Relaxed structures: Nb2C

Films of Nb2C with (11-20) faces were cut to different thicknesses. Each has the bulk's composition, and bare surfaces. The in-plane lattice was held at the bulk's, and all atoms relaxed.

The (11-20) surface of Nb2C (P-3m1), 4.7 Å film, relaxed in PBEsol (Quantum ESPRESSO):
9
Lattice="4.9469 0 0 0 5.3825 0 0 0 16.1081" pbc="T T F"
Nb 3.806 0.98 6.616
C 0 2.691 6.582
Nb 1.141 4.403 6.616
C 0 0 8.054
Nb 1.311 1.76 8.054
Nb 3.636 3.622 8.054
Nb 3.806 0.98 9.493
C 0 2.691 9.526
Nb 1.141 4.403 9.493

The (11-20) surface of Nb2C (P-3m1), 6.2 Å film, relaxed in PBEsol (Quantum ESPRESSO):
12
Lattice="4.9469 0 0 0 5.3825 0 0 0 17.6622" pbc="T T F"
Nb 3.797 0.98 6.584
C 0 2.691 6.571
Nb 1.15 4.402 6.584
Nb 1.248 1.763 8.042
Nb 3.699 3.619 8.042
C 0 0 8.069
Nb 3.699 0.928 9.62
C 0 2.691 9.593
Nb 1.248 4.455 9.62
C 0 0 11.091
Nb 1.15 1.711 11.078
Nb 3.797 3.671 11.078

The (11-20) surface of Nb2C (P-3m1), 7.8 Å film, relaxed in PBEsol (Quantum ESPRESSO):
15
Lattice="4.9469 0 0 0 5.3825 0 0 0 19.2163" pbc="T T F"
Nb 3.802 0.962 6.587
C 0 2.691 6.586
Nb 1.145 4.42 6.587
Nb 1.276 1.766 8.026
Nb 3.671 3.617 8.026
C 0 0 8.053
Nb 3.751 0.909 9.608
C 0 2.691 9.608
Nb 1.196 4.474 9.608
C 0 0 11.163
Nb 1.276 1.766 11.19
Nb 3.671 3.617 11.19
Nb 3.802 0.962 12.63
C 0 2.691 12.631
Nb 1.145 4.42 12.63
